Relaxed structures: K4BaU3O12

In K4BaU3O12, one U atom in 6 was replaced by V, Nb or Pu. All runs used one cell of 40 atoms, in which the atoms and the lattice relaxed.

K4BaU3O12 (Im-3m), relaxed in PBEsol+U+D3(BJ):
{"group": "Im-3m", "cell": {"a": 8.737}, "sites": [["Ba", "2a", 0, 0, 0], ["K", "8c", 0.25, 0.25, 0.25], ["O", "12d", 0, 0.25, 0.5], ["O", "12e", 0, 0, 0.2819], ["U", "6b", 0, 0, 0.5]]}

K4BaU3O12 (Im-3m), relaxed in HISS:
{"group": "Im-3m", "cell": {"a": 8.766}, "sites": [["Ba", "2a", 0, 0, 0], ["K", "8c", 0.25, 0.25, 0.25], ["O", "12d", 0, 0.25, 0.5], ["O", "12e", 0, 0, 0.2873], ["U", "6b", 0, 0, 0.5]]}

V substituting for U in K4BaU3O12 (Im-3m), 1 in 6, spin-polarized, relaxed in PBEsol:
{"group": "P4/mmm", "cell": {"a": 8.688, "c": 8.723}, "sites": [["Ba", "1a", 0, 0, 0], ["Ba", "1d", 0.5, 0.5, 0.5], ["K", "8r", 0.2343, 0.2343, 0.264], ["O", "2g", 0, 0, 0.2974], ["O", "2h", 0.5, 0.5, 0.2163], ["O", "4i", 0, 0.5, 0.2555], ["O", "4l", 0, 0.2815, 0], ["O", "4m", 0, 0.2348, 0.5], ["O", "4n", 0.2464, 0.5, 0], ["O", "4o", 0.2179, 0.5, 0.5], ["U", "1c", 0.5, 0.5, 0], ["U", "2e", 0, 0.5, 0.5], ["U", "2f", 0, 0.5, 0], ["V", "1b", 0, 0, 0.5]]}

V substituting for U in K4BaU3O12 (Im-3m), 1 in 6, spin-polarized, relaxed in PBEsol+U+D3(BJ):
{"group": "P4/mmm", "cell": {"a": 8.638, "c": 8.682}, "sites": [["Ba", "1a", 0, 0, 0], ["Ba", "1d", 0.5, 0.5, 0.5], ["K", "8r", 0.2345, 0.2345, 0.2619], ["O", "2g", 0, 0, 0.2953], ["O", "2h", 0.5, 0.5, 0.2172], ["O", "4i", 0, 0.5, 0.2556], ["O", "4l", 0, 0.2808, 0], ["O", "4m", 0, 0.2323, 0.5], ["O", "4n", 0.2467, 0.5, 0], ["O", "4o", 0.2182, 0.5, 0.5], ["U", "1c", 0.5, 0.5, 0], ["U", "2e", 0, 0.5, 0.5], ["U", "2f", 0, 0.5, 0], ["V", "1b", 0, 0, 0.5]]}

V substituting for U in K4BaU3O12 (Im-3m), 1 in 6, spin-polarized, relaxed in r2SCAN:
{"group": "P4/mmm", "cell": {"a": 8.731, "c": 8.763}, "sites": [["Ba", "1a", 0, 0, 0], ["Ba", "1d", 0.5, 0.5, 0.5], ["K", "8r", 0.2348, 0.2348, 0.2631], ["O", "2g", 0, 0, 0.2976], ["O", "2h", 0.5, 0.5, 0.2148], ["O", "4i", 0, 0.5, 0.2567], ["O", "4l", 0, 0.2832, 0], ["O", "4m", 0, 0.232, 0.5], ["O", "4n", 0.2462, 0.5, 0], ["O", "4o", 0.2164, 0.5, 0.5], ["U", "1c", 0.5, 0.5, 0], ["U", "2e", 0, 0.5, 0.5], ["U", "2f", 0, 0.5, 0], ["V", "1b", 0, 0, 0.5]]}

Nb substituting for U in K4BaU3O12 (Im-3m), 1 in 6, spin-polarized, relaxed in PBEsol:
{"group": "P4/mmm", "cell": {"a": 8.714, "c": 8.753}, "sites": [["Ba", "1a", 0, 0, 0], ["Ba", "1d", 0.5, 0.5, 0.5], ["K", "8r", 0.2377, 0.2377, 0.259], ["Nb", "1b", 0, 0, 0.5], ["O", "2g", 0, 0, 0.2823], ["O", "2h", 0.5, 0.5, 0.2162], ["O", "4i", 0, 0.5, 0.2544], ["O", "4l", 0, 0.2826, 0], ["O", "4m", 0, 0.2396, 0.5], ["O", "4n", 0.2474, 0.5, 0], ["O", "4o", 0.2177, 0.5, 0.5], ["U", "1c", 0.5, 0.5, 0], ["U", "2e", 0, 0.5, 0.5], ["U", "2f", 0, 0.5, 0]]}

Nb substituting for U in K4BaU3O12 (Im-3m), 1 in 6, spin-polarized, relaxed in r2SCAN:
{"group": "P4/mmm", "cell": {"a": 8.762, "c": 8.793}, "sites": [["Ba", "1a", 0, 0, 0], ["Ba", "1d", 0.5, 0.5, 0.5], ["K", "8r", 0.2379, 0.2379, 0.2563], ["Nb", "1b", 0, 0, 0.5], ["O", "2g", 0, 0, 0.2827], ["O", "2h", 0.5, 0.5, 0.2148], ["O", "4i", 0, 0.5, 0.2561], ["O", "4l", 0, 0.2844, 0], ["O", "4m", 0, 0.2376, 0.5], ["O", "4n", 0.2472, 0.5, 0], ["O", "4o", 0.216, 0.5, 0.5], ["U", "1c", 0.5, 0.5, 0], ["U", "2e", 0, 0.5, 0.5], ["U", "2f", 0, 0.5, 0]]}

Pu substituting for U in K4BaU3O12 (Im-3m), 1 in 6, spin-polarized, relaxed in PBEsol:
{"group": "P4/mmm", "cell": {"a": 8.773, "c": 8.764}, "sites": [["Ba", "1a", 0, 0, 0], ["Ba", "1d", 0.5, 0.5, 0.5], ["K", "8r", 0.25, 0.25, 0.2517], ["O", "2g", 0, 0, 0.2876], ["O", "2h", 0.5, 0.5, 0.2177], ["O", "4i", 0, 0.5, 0.2496], ["O", "4l", 0, 0.2818, 0], ["O", "4m", 0, 0.2503, 0.5], ["O", "4n", 0.2498, 0.5, 0], ["O", "4o", 0.2175, 0.5, 0.5], ["Pu", "1b", 0, 0, 0.5], ["U", "1c", 0.5, 0.5, 0], ["U", "2e", 0, 0.5, 0.5], ["U", "2f", 0, 0.5, 0]]}

Pu substituting for U in K4BaU3O12 (Im-3m), 1 in 6, spin-polarized, relaxed in PBEsol+U+D3(BJ):
{"group": "P4/mmm", "cell": {"a": 8.724, "c": 8.712}, "sites": [["Ba", "1a", 0, 0, 0], ["Ba", "1d", 0.5, 0.5, 0.5], ["K", "8r", 0.2495, 0.2495, 0.2519], ["O", "2g", 0, 0, 0.2865], ["O", "2h", 0.5, 0.5, 0.2184], ["O", "4i", 0, 0.5, 0.2494], ["O", "4l", 0, 0.2809, 0], ["O", "4m", 0, 0.2504, 0.5], ["O", "4n", 0.2498, 0.5, 0], ["O", "4o", 0.2183, 0.5, 0.5], ["Pu", "1b", 0, 0, 0.5], ["U", "1c", 0.5, 0.5, 0], ["U", "2e", 0, 0.5, 0.5], ["U", "2f", 0, 0.5, 0]]}

Pu substituting for U in K4BaU3O12 (Im-3m), 1 in 6, spin-polarized, relaxed in r2SCAN:
{"group": "P4/mmm", "cell": {"a": 8.815, "c": 8.804}, "sites": [["Ba", "1a", 0, 0, 0], ["Ba", "1d", 0.5, 0.5, 0.5], ["K", "8r", 0.2499, 0.2499, 0.2515], ["O", "2g", 0, 0, 0.2891], ["O", "2h", 0.5, 0.5, 0.2163], ["O", "4i", 0, 0.5, 0.2495], ["O", "4l", 0, 0.2832, 0], ["O", "4m", 0, 0.2504, 0.5], ["O", "4n", 0.2498, 0.5, 0], ["O", "4o", 0.2161, 0.5, 0.5], ["Pu", "1b", 0, 0, 0.5], ["U", "1c", 0.5, 0.5, 0], ["U", "2e", 0, 0.5, 0.5], ["U", "2f", 0, 0.5, 0]]}

Pu substituting for U in K4BaU3O12 (Im-3m), 1 in 6, spin-polarized, relaxed in HISS:
{"group": "P4/mmm", "cell": {"a": 8.755, "c": 8.742}, "sites": [["Ba", "1a", 0, 0, 0], ["Ba", "1d", 0.5, 0.5, 0.5], ["K", "8r", 0.2505, 0.2505, 0.2518], ["O", "2g", 0, 0, 0.2942], ["O", "2h", 0.5, 0.5, 0.2132], ["O", "4i", 0, 0.5, 0.2488], ["O", "4l", 0, 0.286, 0], ["O", "4m", 0, 0.2509, 0.5], ["O", "4n", 0.25, 0.5, 0], ["O", "4o", 0.213, 0.5, 0.5], ["Pu", "1b", 0, 0, 0.5], ["U", "1c", 0.5, 0.5, 0], ["U", "2e", 0, 0.5, 0.5], ["U", "2f", 0, 0.5, 0]]}
